Relaxed structures: GaB5N3P3

In GaB5N3P3, every P atom was replaced by As or Sb. Each began in the structure of GaB5N3P3, and the atoms and the lattice relaxed within its symmetry.

GaB5N3P3 (Cm), relaxed in r2SCAN (VASP):
{"group": "Cm", "cell": {"a": 11.41, "b": 2.824, "c": 7.534, "beta": 102.2}, "sites": [["B", "2a", 0.1047, 0.5, 0.1813], ["B", "2a", 0.2185, 0, 0.4456], ["B", "2a", 0.2602, 0, 0.0629], ["B", "2a", 0.341, 0.5, 0.7163], ["B", "2a", 0.4706, 0.5, 0.3655], ["Ga", "2a", 0.1387, 0.5, 0.7671], ["N", "2a", 0.0903, 0, 0.281], ["N", "2a", 0.1849, 0.5, 0.055], ["N", "2a", 0.2278, 0.5, 0.5534], ["P", "2a", 0.359, 0, 0.3068], ["P", "2a", 0.3676, 0, 0.8893], ["P", "2a", 0.4867, 0.5, 0.6258]]}

GaB5N3P3 (Cm), relaxed in PBEsol (VASP):
{"group": "Cm", "cell": {"a": 11.361, "b": 2.811, "c": 7.493, "beta": 102.56}, "sites": [["B", "2a", 0.1023, 0.5, 0.1782], ["B", "2a", 0.2168, 0, 0.4451], ["B", "2a", 0.2601, 0, 0.0624], ["B", "2a", 0.3408, 0.5, 0.7164], ["B", "2a", 0.472, 0.5, 0.3649], ["Ga", "2a", 0.1391, 0.5, 0.7688], ["N", "2a", 0.0901, 0, 0.2798], ["N", "2a", 0.1855, 0.5, 0.0539], ["N", "2a", 0.2272, 0.5, 0.5536], ["P", "2a", 0.3586, 0, 0.3084], ["P", "2a", 0.3712, 0, 0.8932], ["P", "2a", 0.4862, 0.5, 0.6253]]}

GaB5N3As3 (Cm), unstable to distortion according to a learned potential, relaxed in r2SCAN (VASP):
{"group": "Cm", "cell": {"a": 12.601, "b": 2.646, "c": 8.844, "beta": 92.68}, "sites": [["As", "2a", 0.3162, 0, 0.1728], ["As", "2a", 0.4327, 0, 0.7667], ["As", "2a", 0.4907, 0.5, 0.4062], ["B", "2a", 0.0185, 0, 0.6359], ["B", "2a", 0.1564, 0.5, 0.7623], ["B", "2a", 0.2058, 0, 0.9956], ["B", "2a", 0.2146, 0, 0.5337], ["B", "2a", 0.3275, 0.5, 0.3598], ["Ga", "2a", 0.0022, 0.5, 0.0487], ["N", "2a", 0.1469, 0, 0.6744], ["N", "2a", 0.1928, 0.5, 0.9177], ["N", "2a", 0.2457, 0.5, 0.4764]]}

GaB5N3As3 (Cm), unstable to distortion according to a learned potential, relaxed in PBEsol (VASP):
{"group": "Cm", "cell": {"a": 12.507, "b": 2.642, "c": 8.81, "beta": 92.51}, "sites": [["As", "2a", 0.3163, 0, 0.1718], ["As", "2a", 0.434, 0, 0.7666], ["As", "2a", 0.4929, 0.5, 0.4006], ["B", "2a", 0.0198, 0, 0.6315], ["B", "2a", 0.1493, 0.5, 0.7635], ["B", "2a", 0.2031, 0, 0.9965], ["B", "2a", 0.2164, 0, 0.5365], ["B", "2a", 0.3284, 0.5, 0.3593], ["Ga", "2a", 0.0058, 0.5, 0.0527], ["N", "2a", 0.1456, 0, 0.6739], ["N", "2a", 0.1906, 0.5, 0.9187], ["N", "2a", 0.2477, 0.5, 0.4784]]}

GaB5N3Sb3 (Cm), unstable to distortion according to a learned potential, relaxed in PBEsol (VASP):
{"group": "Cm", "cell": {"a": 12.099, "b": 2.695, "c": 10.934, "beta": 96.38}, "sites": [["B", "2a", 0.0041, 0, 0.5981], ["B", "2a", 0.1163, 0.5, 0.7475], ["B", "2a", 0.21, 0, 0.5789], ["B", "2a", 0.2191, 0, 0.9189], ["B", "2a", 0.2733, 0.5, 0.4044], ["Ga", "2a", 0.1759, 0.5, 0.2284], ["N", "2a", 0.1215, 0, 0.6701], ["N", "2a", 0.1832, 0.5, 0.869], ["N", "2a", 0.2279, 0.5, 0.5219], ["Sb", "2a", 0.3499, 0, 0.0847], ["Sb", "2a", 0.4079, 0, 0.7366], ["Sb", "2a", 0.4609, 0.5, 0.3915]]}

GaB5N3As3 (Cm), held on the lattice of GaB5N3P3, relaxed in r2SCAN (VASP):
{"group": "Cm", "cell": {"a": 11.41, "b": 2.824, "c": 7.531, "beta": 102.21}, "sites": [["As", "2a", 0.3578, 0, 0.3069], ["As", "2a", 0.377, 0, 0.9036], ["As", "2a", 0.4908, 0.5, 0.6268], ["B", "2a", 0.1014, 0.5, 0.1786], ["B", "2a", 0.2128, 0, 0.444], ["B", "2a", 0.2526, 0, 0.0603], ["B", "2a", 0.3351, 0.5, 0.706], ["B", "2a", 0.4776, 0.5, 0.3619], ["Ga", "2a", 0.1467, 0.5, 0.7767], ["N", "2a", 0.0918, 0, 0.2798], ["N", "2a", 0.1821, 0.5, 0.0561], ["N", "2a", 0.2243, 0.5, 0.5494]]}

GaB5N3As3 (Cm), held on the lattice of GaB5N3P3, relaxed in PBEsol (VASP):
{"group": "Cm", "cell": {"a": 11.362, "b": 2.811, "c": 7.491, "beta": 102.58}, "sites": [["As", "2a", 0.3572, 0, 0.3087], ["As", "2a", 0.381, 0, 0.9082], ["As", "2a", 0.4901, 0.5, 0.6262], ["B", "2a", 0.099, 0.5, 0.1759], ["B", "2a", 0.2108, 0, 0.4432], ["B", "2a", 0.2521, 0, 0.0596], ["B", "2a", 0.3344, 0.5, 0.7056], ["B", "2a", 0.4788, 0.5, 0.3609], ["Ga", "2a", 0.1485, 0.5, 0.7788], ["N", "2a", 0.0915, 0, 0.2779], ["N", "2a", 0.1831, 0.5, 0.0569], ["N", "2a", 0.2234, 0.5, 0.548]]}
